Relaxed structures: CuInS2

In CuInS2, a fraction x of the S atoms was replaced by Te. Every composition used one cell of 8 atoms with 4 of these sites, and the atoms and the lattice relaxed.

Cu2In2TeS3 (C2), relaxed in PBEsol (VASP):
{"group": "C2", "cell": {"a": 12.684, "b": 5.67, "c": 5.636, "beta": 116.19}, "sites": [["Cu", "4c", 0.1383, 0.8549, 0.9157], ["In", "4c", 0.1297, 0.3961, 0.365], ["S", "2a", 0, 0.6622, 0], ["S", "4c", 0.2497, 0.1271, 0.2213], ["Te", "2b", 0, 0.0817, 0.5]]}

Cu2In2TeS3 (C2), relaxed in BEEF-vdW (VASP):
{"group": "C2", "cell": {"a": 13.02, "b": 5.805, "c": 5.788, "beta": 116.33}, "sites": [["Cu", "4c", 0.1386, 0.8562, 0.9159], ["In", "4c", 0.129, 0.3949, 0.3653], ["S", "2a", 0, 0.6567, 0], ["S", "4c", 0.2499, 0.1281, 0.2282], ["Te", "2b", 0, 0.085, 0.5]]}

Cu2In2TeS3 (C2), relaxed in LDA (GPAW):
{"group": "C2", "cell": {"a": 12.537, "b": 5.605, "c": 5.572, "beta": 116.21}, "sites": [["Cu", "4c", 0.1377, 0.8553, 0.9142], ["In", "4c", 0.1298, 0.3956, 0.3651], ["S", "2a", 0, 0.6625, 0], ["S", "4c", 0.2497, 0.127, 0.2205], ["Te", "2b", 0, 0.0817, 0.5]]}

CuInTeS (Cc), relaxed in PBEsol (VASP):
{"group": "Cc", "cell": {"a": 8.239, "b": 8.243, "c": 7.144, "beta": 125.14}, "sites": [["Cu", "4a", 0.1467, 0.0969, 0.5002], ["In", "4a", 0.1032, 0.3612, 0.9998], ["S", "4a", 0.2311, 0.1103, 0.2484], ["Te", "4a", 0.269, 0.3547, 0.7516]]}

CuInTeS (Cc), relaxed in BEEF-vdW (VASP):
{"group": "Cc", "cell": {"a": 8.457, "b": 8.465, "c": 7.33, "beta": 125.16}, "sites": [["Cu", "4a", 0.1461, 0.1542, 0.5], ["In", "4a", 0.1042, 0.388, 0], ["S", "4a", 0.4848, 0.1364, 0.7512], ["Te", "4a", 0.0149, 0.1063, 0.7488]]}

CuInTeS (Cc), relaxed in LDA (GPAW):
{"group": "Cc", "cell": {"a": 8.139, "b": 8.141, "c": 7.059, "beta": 125.14}, "sites": [["Cu", "4a", 0.1039, 0.0984, 0.4997], ["In", "4a", 0.1464, 0.361, 0.0003], ["S", "4a", 0.0189, 0.1098, 0.7516], ["Te", "4a", 0.4807, 0.1451, 0.7484]]}

Cu2In2Te3S (C2), relaxed in BEEF-vdW (VASP):
{"group": "C2", "cell": {"a": 13.794, "b": 6.165, "c": 6.175, "beta": 116.35}, "sites": [["Cu", "4c", 0.1125, 0.1035, 0.3323], ["In", "4c", 0.1208, 0.6459, 0.8836], ["S", "2a", 0, 0.8969, 0], ["Te", "2b", 0, 0.346, 0.5], ["Te", "4c", 0.2492, 0.3792, 0.2882]]}

Cu2In2Te3S (C2), relaxed in LDA (GPAW):
{"group": "C2", "cell": {"a": 13.257, "b": 5.923, "c": 5.942, "beta": 116.51}, "sites": [["Cu", "4c", 0.1136, 0.1037, 0.3372], ["In", "4c", 0.1202, 0.6464, 0.8844], ["S", "2a", 0, 0.9039, 0], ["Te", "2b", 0, 0.3412, 0.5], ["Te", "4c", 0.2491, 0.3773, 0.2912]]}

CuInTe2 (I-42d), relaxed in BEEF-vdW (VASP):
{"group": "I-42d", "cell": {"a": 6.349, "c": 12.755}, "sites": [["Cu", "4a", 0, 0, 0], ["In", "4b", 0, 0, 0.5], ["Te", "8d", 0.2168, 0.75, 0.125]]}
